Hf2Mo2TiO10 (R3m)

Hf2Mo2TiO10 was derived from Hf2Zr2TiO10 (R3m; itself made from HfO2 by substitution) by replacing Zr by Mo.

Method
VASP relaxed the cell in r2SCAN, with PBE PAW potentials (O, Ti_sv, Mo_sv, Hf_pv), a 520 eV cutoff, Gaussian smearing of 0.02 eV. A copy was also relaxed with PBEsol (VASP).

Computing times, on virtual CPUs of a shared Intel Xeon server
Method | k-points | One run
r2SCAN (VASP) | 8×8×8 | 6.4 min on 16 CPUs
PBEsol (VASP) | 8×8×8 | 4.2 min on 16 CPUs
TPSS (VASP) | 8×8×8 | 12 min on 16 CPUs
MS1 (VASP) | 8×8×8 | 8.6 min on 12 CPUs
One run is the wall time to compute the 15-atom cell from scratch, at fixed geometry with those k-points, plus any analysis of its bands, orbitals and charges, which differs between methods.

A machine-learned potential finds that this structure, once disturbed, distorts and gains at least 21 meV per atom. Bulk Hf2Mo2TiO10 was computed with parallel spins. At its relaxed geometry under PBEsol, one antiparallel start ends within 15 meV per magnetic atom, so the true order is left open.

Structure
The crystal is trigonal (R3m). Its primitive cell in extended XYZ format, in Å:
15
Lattice="-3.5004 0 0 1.7502 -3.0315 0 1.7502 1.0105 14.2863" pbc="T T T"
O 0 -2.021 12.151
O 1.75 -1.01 13.595
O 1.75 -1.01 9.303
O 0 0 10.739
O 0 0 6.33
O 0 -2.021 7.792
O 0 -2.021 3.542
O -1.75 -1.01 4.921
O -1.75 -1.01 0.814
O 0 0 2.242
Ti -1.75 -1.01 2.888
Mo 1.75 -1.01 11.448
Mo 0 -2.021 5.623
Hf 0 0 0.068
Hf 0 0 8.548

Stability
At 0 K, the machine-learned potential CHGNet 0.3.0 finds it unstable, with imaginary vibration at the zone centre (down to 84i cm⁻¹).

Properties
Band gap (eV): r2SCAN gives 0.85, PBEsol gives 0.17
Formation energy (eV/atom): r2SCAN gives −2.953, PBEsol gives −2.728
Spin moment per atom (μB): r2SCAN gives 0.27, PBEsol gives 0.27
Volume per atom (Å³): r2SCAN gives 10.11, PBEsol gives 9.97

In r2SCAN the valence edge is mainly Mo d and O p; the conduction edge is mainly Ti d. MS1 typically makes a semiconductor's gap 0.6 eV too narrow. MS1 in the program VASP disagrees on the band gap, giving 1.22 eV.